Computed properties of Sn2Si6C7Ge (P3m1)

The starting structure is that of SiC (P6_3mc), with 1/8 of the C replaced by Ge and 1/4 of the Si replaced by Sn in one ordered arrangement.

Structure relaxed by PBE in the program GPAW. Relaxed separately: the machine-learned potential MACE-MPA-0.

Computing times, on virtual CPUs of a shared server
Method | k-points | One run
PBE (GPAW) | 11×11×2 | 89 s on 8 CPUs
MACE-MPA-0 | n/a | under 1 s on 1 CPU
One run is the wall time to compute the 16-atom cell from scratch, at fixed geometry with those k-points, plus any analysis of its bands, orbitals and charges, which differs between methods.

The density of states is a broadened average over interpolated bands, and can be 20% or more from the value at the Fermi level itself. The formation energy's elemental references include diamond-cubic C.

Property | PBE | MACE-MPA-0
Formation energy (eV/atom) | 0.289 | 0.220
Bulk modulus (GPa) | n/a | 149
Density of states within 0.4 eV of E_F (states/eV per atom) | 0.11 | n/a

At 0 K, MACE-MPA-0 finds no imaginary vibration in a supercell of 64 atoms. In PBE it is unstable against its elements.

The crystal is trigonal (P3m1). Its primitive cell in extended XYZ format, in Å:
16
Lattice="3.2868 0 0 -1.6434 2.8465 0 0 0 22.261" pbc="T T T"
C 1.643 0.949 8.512
C 0 1.898 2.367
C 0 0 5.468
C 0 0 22.15
C 1.643 0.949 19.635
C 0 0 17.131
C 0 0 10.968
Si 1.643 0.949 10.369
Si 0 0 1.794
Si 1.643 0.949 21.554
Si 0 1.898 16.584
Si 0 0 19.06
Si 0 0 12.86
Ge 0 1.898 14.172
Sn 0 1.898 4.584
Sn 0 0 7.621